Tetragonal MoNi3 from first principles

MoNi3 was modelled from MoPt3 (P4/mmm) by replacing Pt by Ni.

Method
Structure relaxed by r2SCAN in the program VASP. Relaxed separately: PBEsol (VASP), the machine-learned potential PET-OMat-S and r2SCAN-L (VASP).

Computing times, on virtual CPUs of a shared Intel Xeon server
Method | k-points | One run
r2SCAN (VASP) | 14×14×5 | not given
PBEsol (VASP) | 14×14×5 | not given
r2SCAN+SOC (VASP) | 14×14×5 | not given
rSCAN (VASP) | 14×14×5 | not given
r2SCAN-L (VASP) | 14×14×5 | not given
RPA@PBEsol (VASP) | n/a | not given
PET-OMat-S | n/a | under 1 s on 1 CPU
PBEsol+DMFT (w2dynamics) | 20×20×8 | 18 min on 8 CPUs
One run is the wall time to compute the 4-atom cell from scratch, at fixed geometry with those k-points, plus any analysis of its bands, orbitals and charges, which differs between methods. The RPA's time for a cell covers about twenty starts of its program, on the primitive cell and several k-meshes, which count as one run. DMFT's k-points and times are for primitive cells, which can have fewer atoms, and one run covers its bands and all the iterations of its loop.

r2SCAN tends to overstate a metal's moments. The Fermi velocity is from interpolated bands, which at times puts it 10 to 20% too low. r2SCAN-L is an orbital-free form of r2SCAN, which takes the density's Laplacian in place of the kinetic energy density. The density of states is a broadened average over interpolated bands, and can be 20% or more from the value at the Fermi level itself. The spins were started parallel, and another order may lie lower.

Properties
Property | r2SCAN | PBEsol | PET-OMat-S | r2SCAN-L
Formation energy (eV/atom) | 0.056 | 0.007 | 0.015 | 0.032
Spin moment per atom (μB) | 0.34 | 0.09 | n/a | 0.26
Volume per atom (Å³) | 11.78 | 11.58 | 11.98 | 11.95
Bulk modulus (GPa) | 229 | 240 | 204 | n/a
Density of states at E_F (states/eV per atom) | 1.22 | 1.56 | n/a | 1.38
Shear modulus (GPa) | 101 | 97 | 86 | n/a
Debye temperature from elasticity (K) | 476 | 466 | 441 | n/a
Highest phonon at Γ (cm⁻¹) | n/a | 288 | 261 | n/a
Mean Fermi velocity (10⁵ m/s) | 2.8 | 2.4 | n/a | 2.6

It has no band gap in r2SCAN, and the states at the Fermi level are mainly Ni d. The force field EAM has no result, as it relaxes the crystal to another structure. Dynamical mean-field theory (PBEsol+DMFT in w2dynamics; U = 3.2 eV and J = 0.53 eV on Mo d; U = 8.5 eV and J = 0.93 eV on Ni d) describes the paramagnet at 600 K. Such results depend on U and J. The paramagnet is a Fermi liquid. It has a mass enhancement of 1.8 and no large unscreened d moment.

Experiment
A sample of this composition has been made, with a cell that fits Fm-3m (quoted by Müller et al., 2026).

Stability
At 0 K, PBEsol finds no imaginary vibration at the zone centre. In r2SCAN it is unstable against its elements. The RPA's numerical error is about 5 meV per atom in a crystal with a clear gap and 15 in one without, or at times three times that, so it doesn't resolve smaller differences. Its formation energies count from magnetic elements whose own energies can be 0.1 to 0.2 eV per atom off. In RPA@PBEsol (VASP), at the r2SCAN geometry and so with some strain energy, this crystal's formation energy from the elements is 0.042 eV/atom.

Structure
Tetragonal, P4/mmm (No. 123), with a = 2.553 Å, c = 7.230 Å
Mo 1a (0, 0, 0)
Ni 1b (0, 0, 1/2), 2h (1/2, 1/2, 0.268)